Tetragonal CaMgNF from first principles

The starting structure is that of Mg2NF (I4_1/amd), with half of the Mg replaced by Ca in one ordered arrangement.

The geometry is from r2SCAN (VASP, 520 eV cutoff) under symmetry constraints. Single-point runs followed with the hybrid HSE06@PBE (GPAW). Values from PBE (GPAW) follow a separate relaxation.

Computing times, on virtual CPUs of a shared server
Method | k-points | One run
r2SCAN (VASP) | 6×6×6 | not given
r2SCAN (GPAW) | 6×6×6 | 13 min on 4 CPUs
PBE (GPAW) | 6×6×6 | 7.5 min on 2 CPUs
mBJ (VASP) | 6×6×6 | not given
HSE06@PBE (GPAW) | 3×3×3 | 3.3 min on 2 CPUs
One run is the wall time to compute the 8-atom cell from scratch, at fixed geometry with those k-points, plus any analysis of its bands, orbitals and charges, which differs between methods.

A machine-learned potential finds that this structure, once disturbed, distorts and gains at least 23 meV per atom.

The crystal is tetragonal (I-4m2). Its primitive cell in JSON:
{"lattice_angstrom": [[0.0, -4.6245, 0.0], [-4.6245, 0.0, 0.0], [2.3122, -2.3122, -5.0124]], "species": ["N", "N", "F", "F", "Mg", "Mg", "Ca", "Ca"], "fractional": [[0.0, 0.0, 0.0], [0.75, 0.75, 0.5], [0.5, 0.5, 0.0], [0.25, 0.25, 0.5], [0.9611, 0.5389, 0.0778], [0.5389, 0.9611, 0.9222], [0.2327, 0.7673, 0.5347], [0.7673, 0.2327, 0.4653]]}

Property | r2SCAN | HSE06@PBE | PBE
Band gap (eV) | 1.31 | 1.99 | 0.81
Formation energy (eV/atom) | −2.041 | n/a | −1.780
Volume per atom (Å³) | 13.40 | n/a | 13.71
Harmonic-mean electron mass (m_e) | 0.294 | n/a | 0.254
Harmonic-mean hole mass (m_e) | 0.91 | n/a | 0.97

In r2SCAN the gap is indirect; the valence edge is mainly N p; the conduction edge is mainly Mg s and N s. mBJ in the program VASP disagrees on the band gap, giving 2.70 eV.

At 0 K, the machine-learned potential PET-MAD-S 1.6 finds it unstable, with imaginary vibration in a supercell of 64 atoms (down to 80i cm⁻¹).